HfZrCo2Ni2Si4 (C2/m)

This crystal was modelled from HfCoNiSi2 (C2/m; itself made from HfNi2Si2 by substitution) by replacing 50% of the Hf by Zr in an ordered pattern.

VASP relaxed the cell in r2SCAN, with PBE PAW potentials (Si, Co, Ni, Zr_sv, Hf_pv), a 450 eV cutoff, Gaussian smearing of 0.1 eV. A copy was also relaxed with PBEsol (GPAW), the machine-learned potential SevenNet-l3i5 and LDA (VASP).

Computing times, on virtual CPUs of a shared Intel Xeon server
Method | k-points | One run
r2SCAN (VASP) | 9×9×4 | not given
r2SCAN (GPAW) | 9×9×4 | 10 min on 8 CPUs
PBEsol (GPAW) | 9×9×4 | 3.2 min on 8 CPUs
LDA (VASP) | 9×9×4 | not given
TPSS (Quantum ESPRESSO) | 9×9×4 | not given
SevenNet-l3i5 | n/a | under 1 s on 1 CPU
One run is the wall time to compute the 10-atom cell from scratch, at fixed geometry with those k-points, plus any analysis of its bands, orbitals and charges, which differs between methods.

The properties listed below are for a state with no moment on Co or Ni. The density of states is a broadened average over interpolated bands, and can be 20% or more from the value at the Fermi level itself.

The crystal is monoclinic (C2/m). Its primitive cell in POSCAR format:
HfZrCo2Ni2Si4
1.0
5.1773 -1.8569 0.016
5.1773 1.8569 0.016
-2.6807 0 6.9027
Si Co Ni Zr Hf
4 2 2 1 1
Direct
0.6222 0.6222 0.8123
0.3824 0.3824 0.6924
0.6176 0.6176 0.3076
0.3778 0.3778 0.1877
0.249 0.249 0.8731
0.751 0.751 0.1269
0.2501 0.2501 0.3762
0.7499 0.7499 0.6238
0 0 0
0 0 0.5

Property | Method and value
Formation energy (eV/atom) | r2SCAN gives −0.754, PBEsol gives −0.836, SevenNet-l3i5 gives −0.802, LDA gives −0.869
Volume per atom (Å³) | r2SCAN gives 13.29, PBEsol gives 13.26, SevenNet-l3i5 gives 13.61, LDA gives 12.93
Bulk modulus (GPa) | SevenNet-l3i5 gives 191
Density of states within 0.4 eV of E_F (states/eV per atom) | r2SCAN gives 0.61, PBEsol gives 0.65, LDA gives 0.64

It has no band gap in r2SCAN, and the states at the Fermi level are mainly Co d and Ni d.

At 0 K, SevenNet-l3i5 finds no imaginary vibration in a supercell of 80 atoms.